Crystal record: ZrRuRhGa (F-43m)

This crystal was modelled from ZrRuCoGa (F-43m) by replacing Co by Rh.

The geometry is from PBEsol (our DFT code, 420 eV cutoff) under symmetry constraints. Values from the hybrid HSE06 (our DFT code) follow a separate relaxation.

Computing times, on virtual CPUs of a shared AMD EPYC server
Method | k-points | One run
PBEsol (our DFT code) | 10×10×10 | 20 s on 1 CPU
r2SCAN (our DFT code) | 10×10×10 | 29 s on 1 CPU
r2SCAN-L (VASP) | 10×10×10 | not given
HISS (our DFT code) | 8×8×8 | 29 s on 4 CPUs
HSE06 (our DFT code) | 8×8×8 | 28 s on 4 CPUs
PBEsol+DMFT (w2dynamics) | 16×16×16 | not given
One run is the wall time to compute the 4-atom cell from scratch, at fixed geometry with those k-points, plus any analysis of its bands, orbitals and charges, which differs between methods. DMFT's k-points and times are for primitive cells, which can have fewer atoms, and one run covers its bands and all the iterations of its loop.

The plasma energy is the unscreened one, from the bands' slopes on the Fermi surface, which was sampled on a fine grid of its own, and not on the k-mesh. It is not the plasmon's energy, which is shifted by transitions between bands. Among metals that have been measured, Drude fits to optical data mostly come within 10% of such values for simple and noble metals. They are up to about 40% lower for transition metals and their compounds, and lower still for strongly correlated ones. The product ρλ of resistivity and mean free path follows from the Fermi surface alone, which was sampled on a fine grid of its own, and not on the k-mesh. It assumes one mean free path λ for all electrons, and gives neither ρ nor λ by itself. The smaller it is, the less resistivity a thin film's or wire's surfaces add. As a guide to real films it is rough: among metals that have been measured, fits to resistivity against thickness match it for some, and are larger for most, at times tenfold. HSE06 tends to make a metal's bands too wide and its moments too large, so a GGA is often nearer to measurement.

The crystal is cubic (F-43m). Its primitive cell in extended XYZ format, in Å:
4
Lattice="0 3.1145 3.1145 3.1145 0 3.1145 3.1145 3.1145 0" pbc="T T T"
Rh 4.672 4.672 4.672
Ga 3.115 3.115 3.115
Zr 0 0 0
Ru 1.557 1.557 1.557

Method | Formation energy (eV/atom) | Volume per atom (Å³) | Drude plasma energy (mean over directions), in eV | Resistivity times mean free path, ρλ (mean over directions), in 10⁻¹⁶ Ω m²
PBEsol | −0.771 | 15.11 | 1.68 | 86.4
HSE06 | −1.034 | 15.23 | n/a | n/a

It has no band gap in PBEsol, and the states at the Fermi level are mainly Ru d and Rh d. It has none in HSE06 either. Dynamical mean-field theory (PBEsol+DMFT in w2dynamics; U = 4.5 eV and J = 0.67 eV on Rh d; U = 4.7 eV and J = 0.62 eV on Ru d) describes the paramagnet at 600 K. Such results depend on U and J. The paramagnet is a Fermi liquid. It has a mass enhancement of 1.1 and no large unscreened d moment.

At 0 K, PBEsol finds no imaginary vibration in a supercell of 256 atoms.